Relaxed structures: YRh2As2

Films of YRh2As2 with (100) faces were cut to different thicknesses. Each has the bulk's composition, and bare surfaces. Indices refer to the conventional cell of the ordered crystal (P4/nmm). The in-plane lattice was held at the bulk's, and all atoms relaxed.

The (100) surface of YRh2As2 (P4/nmm), 4.2 Å film, relaxed in r2SCAN:
10
Lattice="4.2116 0 0 0 9.9337 0 0 0 15.0823" pbc="T T F"
As 0 4.757 6.213
As 2.106 8.558 6.37
Rh 2.106 6.002 6.496
Rh 0 9.67 6.793
Y 2.106 2.728 6.984
Y 0 7.206 8.098
Rh 2.106 0.263 8.289
Rh 0 3.932 8.586
As 0 1.375 8.713
As 2.106 5.177 8.87

The (100) surface of YRh2As2 (P4/nmm), 4.2 Å film, relaxed in PBEsol:
10
Lattice="4.1634 0 0 0 9.959 0 0 0 15.0823" pbc="T T F"
As 0 4.776 6.211
As 2.082 8.562 6.365
Rh 2.082 6.021 6.507
Rh 0 9.7 6.794
Y 2.082 2.732 6.985
Y 0 7.227 8.097
Rh 2.082 0.259 8.288
Rh 0 3.938 8.575
As 0 1.397 8.717
As 2.082 5.183 8.871

The (100) surface of YRh2As2 (P4/nmm), 6.2 Å film, relaxed in r2SCAN:
15
Lattice="4.2116 0 0 0 9.9337 0 0 0 17.1645" pbc="T T F"
As 0 4.747 6.082
Rh 2.106 6.043 6.451
As 2.106 8.599 6.536
Y 2.106 2.696 6.699
Rh 0 9.828 6.756
Rh 2.106 0.074 8.582
As 0 1.452 8.582
Rh 0 3.957 8.582
As 2.106 5.101 8.582
Y 0 7.435 8.582
Rh 0 9.828 10.408
Y 2.106 2.696 10.465
As 2.106 8.599 10.628
Rh 2.106 6.043 10.713
As 0 4.747 11.083

The (100) surface of YRh2As2 (P4/nmm), 6.2 Å film, relaxed in PBEsol:
15
Lattice="4.1634 0 0 0 9.959 0 0 0 17.1645" pbc="T T F"
As 0 4.776 6.13
Rh 2.082 6.084 6.458
As 2.082 8.598 6.56
Y 2.082 2.693 6.731
Rh 0 9.859 6.765
Rh 2.082 0.059 8.582
As 0 1.462 8.582
Rh 0 3.955 8.582
As 2.082 5.119 8.582
Y 0 7.439 8.582
Y 2.082 2.693 10.434
Rh 0 9.859 10.4
As 2.082 8.598 10.605
Rh 2.082 6.084 10.706
As 0 4.776 11.035

The (100) surface of YRh2As2 (P4/nmm), 8.3 Å film, relaxed in r2SCAN:
20
Lattice="4.2116 0 0 0 9.9337 0 0 0 19.2468" pbc="T T F"
As 0 4.724 6.068
Rh 2.106 6.021 6.345
As 2.106 8.602 6.52
Y 2.106 2.576 6.768
Rh 0 9.785 6.812
Rh 0 3.863 8.514
As 2.106 5.061 8.484
Y 0 7.326 8.458
Rh 2.106 0.02 8.626
As 0 1.413 8.655
As 2.106 8.521 10.592
Rh 0 9.913 10.621
Rh 2.106 6.07 10.733
Y 2.106 2.608 10.789
As 0 4.873 10.763
Rh 2.106 0.149 12.435
Y 0 7.358 12.478
As 0 1.331 12.727
Rh 0 3.913 12.901
As 2.106 5.21 13.179

The (100) surface of YRh2As2 (P4/nmm), 8.3 Å film, relaxed in PBEsol:
20
Lattice="4.1634 0 0 0 9.959 0 0 0 19.2468" pbc="T T F"
As 0 4.754 6.123
Rh 2.082 6.056 6.371
As 2.082 8.594 6.561
Y 2.082 2.571 6.804
Rh 0 9.816 6.822
Rh 0 3.853 8.526
As 2.082 5.072 8.499
Y 0 7.36 8.493
Rh 2.082 0.012 8.632
As 0 1.416 8.661
As 2.082 8.543 10.585
Rh 0 9.947 10.615
As 0 4.887 10.748
Rh 2.082 6.106 10.721
Y 2.082 2.599 10.754
Rh 2.082 0.143 12.425
Y 0 7.388 12.443
As 0 1.365 12.686
Rh 0 3.903 12.876
As 2.082 5.205 13.124
